Relaxed structures: Cr2F5

In Cr2F5, every Cr atom was replaced by Mo or W. Each began in the structure of Cr2F5, and the atoms and the lattice relaxed within its symmetry.

W2F5 (C2/c), held on the lattice of Cr2F5, relaxed in PBE (doubtful: the cells may be in different spin or electronic states, so their differences needn't come from the stated change):
{"group": "C2/c", "cell": {"a": 8.121, "b": 7.516, "c": 7.211, "beta": 121.37}, "sites": [["F", "4e", 0, 0.3801, 0.75], ["F", "8f", 0.0601, 0.2749, 0.1327], ["F", "8f", 0.1814, 0.0002, 0.4439], ["W", "4c", 0.25, 0.25, 0], ["W", "4d", 0.25, 0.25, 0.5]]}
